Relaxed structures: VMoN2

In VMoN2, every V atom was replaced by Al or Nb. Each began in the structure of VMoN2, and the atoms and the lattice relaxed within its symmetry.

VMoN2 (Pmma), relaxed in r2SCAN (VASP):
{"group": "Pmma", "cell": {"a": 5.482, "b": 2.806, "c": 4.858}, "sites": [["Mo", "2a", 0, 0, 0], ["N", "2e", 0.25, 0, 0.3426], ["N", "2f", 0.25, 0.5, 0.8225], ["V", "2d", 0, 0.5, 0.5]]}

VMoN2 (Pmma), relaxed in PBEsol (VASP):
{"group": "Pmma", "cell": {"a": 5.464, "b": 2.782, "c": 4.812}, "sites": [["Mo", "2a", 0, 0, 0], ["N", "2e", 0.25, 0, 0.3424], ["N", "2f", 0.25, 0.5, 0.8229], ["V", "2d", 0, 0.5, 0.5]]}

AlMoN2 (Pmma), unstable to distortion according to a learned potential, relaxed in PBEsol (VASP):
{"group": "Pmma", "cell": {"a": 5.115, "b": 2.781, "c": 5.243}, "sites": [["Al", "2d", 0, 0.5, 0.5], ["Mo", "2a", 0, 0, 0], ["N", "2e", 0.25, 0, 0.3435], ["N", "2f", 0.25, 0.5, 0.7968]]}

AlMoN2 (Pmma), held on the lattice of VMoN2, relaxed in r2SCAN (VASP):
{"group": "Pmma", "cell": {"a": 5.482, "b": 2.806, "c": 4.857}, "sites": [["Al", "2d", 0, 0.5, 0.5], ["Mo", "2a", 0, 0, 0], ["N", "2e", 0.25, 0, 0.3459], ["N", "2f", 0.25, 0.5, 0.8119]]}

AlMoN2 (Pmma), held on the lattice of VMoN2, relaxed in PBEsol (VASP):
{"group": "Pmma", "cell": {"a": 5.464, "b": 2.782, "c": 4.812}, "sites": [["Al", "2d", 0, 0.5, 0.5], ["Mo", "2a", 0, 0, 0], ["N", "2e", 0.25, 0, 0.3445], ["N", "2f", 0.25, 0.5, 0.8159]]}
